Relaxed structures: HfZr3S3Se5

Hydrostatic pressure was applied to HfZr3S3Se5. The atoms and the lattice relaxed at each pressure.

HfZr3S3Se5 (Cm), relaxed in rev-vdW-DF2 (VASP):
{"group": "Cm", "cell": {"a": 25.06, "b": 3.722, "c": 6.423, "beta": 104.61}, "sites": [["Hf", "2a", 0.0002, 0.5, 0.4963], ["S", "2a", 0.0586, 0.5, 0.2242], ["S", "2a", 0.1894, 0, 0.5269], ["S", "2a", 0.442, 0, 0.7692], ["Se", "2a", 0.0665, 0, 0.7243], ["Se", "2a", 0.1822, 0.5, 0.022], ["Se", "2a", 0.3147, 0, 0.9833], ["Se", "2a", 0.3159, 0.5, 0.4857], ["Se", "2a", 0.4339, 0.5, 0.2676], ["Zr", "2a", 0.0004, 0, 0.9967], ["Zr", "2a", 0.2472, 0.5, 0.7484], ["Zr", "2a", 0.2489, 0, 0.2554]]}

HfZr3S3Se5 (Cm), at 2 GPa, relaxed in r2SCAN+D3(BJ) (VASP):
{"group": "Cm", "cell": {"a": 24.364, "b": 3.701, "c": 6.391, "beta": 105.05}, "sites": [["Hf", "2a", 0.0002, 0.5, 0.4969], ["S", "2a", 0.0602, 0.5, 0.2275], ["S", "2a", 0.1877, 0, 0.5232], ["S", "2a", 0.4409, 0, 0.7683], ["Se", "2a", 0.0674, 0, 0.7254], ["Se", "2a", 0.1812, 0.5, 0.021], ["Se", "2a", 0.3156, 0, 0.9829], ["Se", "2a", 0.3171, 0.5, 0.4878], ["Se", "2a", 0.4331, 0.5, 0.2671], ["Zr", "2a", 0.0006, 0, 0.9976], ["Zr", "2a", 0.2468, 0.5, 0.7473], ["Zr", "2a", 0.2492, 0, 0.255]]}

HfZr3S3Se5 (Cm), at 2 GPa, relaxed in rev-vdW-DF2 (VASP):
{"group": "Cm", "cell": {"a": 24.297, "b": 3.685, "c": 6.356, "beta": 105.01}, "sites": [["Hf", "2a", 0.0002, 0.5, 0.4969], ["S", "2a", 0.0613, 0.5, 0.2278], ["S", "2a", 0.1866, 0, 0.5224], ["S", "2a", 0.4396, 0, 0.7675], ["Se", "2a", 0.0688, 0, 0.7272], ["Se", "2a", 0.18, 0.5, 0.0199], ["Se", "2a", 0.3169, 0, 0.9843], ["Se", "2a", 0.3184, 0.5, 0.4892], ["Se", "2a", 0.4316, 0.5, 0.265], ["Zr", "2a", 0.0006, 0, 0.9975], ["Zr", "2a", 0.2468, 0.5, 0.7471], ["Zr", "2a", 0.2491, 0, 0.2551]]}

HfZr3S3Se5 (Cm), at 4 GPa, relaxed in r2SCAN+D3(BJ) (VASP):
{"group": "Cm", "cell": {"a": 23.884, "b": 3.67, "c": 6.337, "beta": 105.27}, "sites": [["Hf", "2a", 0.0001, 0.5, 0.4973], ["S", "2a", 0.0619, 0.5, 0.2299], ["S", "2a", 0.1858, 0, 0.5202], ["S", "2a", 0.4393, 0, 0.7673], ["Se", "2a", 0.0689, 0, 0.7272], ["Se", "2a", 0.1798, 0.5, 0.0198], ["Se", "2a", 0.317, 0, 0.9833], ["Se", "2a", 0.3188, 0.5, 0.4901], ["Se", "2a", 0.4316, 0.5, 0.2654], ["Zr", "2a", 0.0007, 0, 0.9982], ["Zr", "2a", 0.2465, 0.5, 0.7464], ["Zr", "2a", 0.2494, 0, 0.2548]]}

HfZr3S3Se5 (Cm), at 4 GPa, relaxed in rev-vdW-DF2 (VASP):
{"group": "Cm", "cell": {"a": 23.842, "b": 3.652, "c": 6.296, "beta": 105.22}, "sites": [["Hf", "2a", 0.4998, 0, 0.5028], ["S", "2a", 0.062, 0.5, 0.2337], ["S", "2a", 0.3153, 0.5, 0.4804], ["S", "2a", 0.4369, 0, 0.7699], ["Se", "2a", 0.0698, 0, 0.7366], ["Se", "2a", 0.1799, 0, 0.5086], ["Se", "2a", 0.1816, 0.5, 0.0151], ["Se", "2a", 0.3215, 0, 0.9814], ["Se", "2a", 0.4297, 0.5, 0.271], ["Zr", "2a", 0.2507, 0.5, 0.745], ["Zr", "2a", 0.2534, 0, 0.2537], ["Zr", "2a", 0.4993, 0.5, 0.002]]}

HfZr3S3Se5 (Cm), at 8 GPa, relaxed in r2SCAN+D3(BJ) (VASP):
{"group": "Cm", "cell": {"a": 23.277, "b": 3.617, "c": 6.241, "beta": 105.5}, "sites": [["Hf", "2a", 0.0001, 0.5, 0.4977], ["S", "2a", 0.0644, 0.5, 0.2332], ["S", "2a", 0.1833, 0, 0.516], ["S", "2a", 0.4371, 0, 0.766], ["Se", "2a", 0.0708, 0, 0.7295], ["Se", "2a", 0.1779, 0.5, 0.0183], ["Se", "2a", 0.319, 0, 0.9839], ["Se", "2a", 0.3211, 0.5, 0.4933], ["Se", "2a", 0.4296, 0.5, 0.2631], ["Zr", "2a", 0.0009, 0, 0.999], ["Zr", "2a", 0.2462, 0.5, 0.7453], ["Zr", "2a", 0.2496, 0, 0.2547]]}

HfZr3S3Se5 (Cm), at 8 GPa, relaxed in rev-vdW-DF2 (VASP):
{"group": "Cm", "cell": {"a": 23.313, "b": 3.587, "c": 6.18, "beta": 105.34}, "sites": [["Hf", "2a", 0.0001, 0.5, 0.5028], ["S", "2a", 0.0656, 0.5, 0.898], ["S", "2a", 0.1821, 0, 0.8483], ["S", "2a", 0.4357, 0, 0.107], ["Se", "2a", 0.0723, 0, 0.4132], ["Se", "2a", 0.1764, 0.5, 0.3361], ["Se", "2a", 0.3205, 0, 0.6547], ["Se", "2a", 0.3225, 0.5, 0.1502], ["Se", "2a", 0.4282, 0.5, 0.5954], ["Zr", "2a", 0.0008, 0, 0.003], ["Zr", "2a", 0.2464, 0.5, 0.7474], ["Zr", "2a", 0.2494, 0, 0.2439]]}
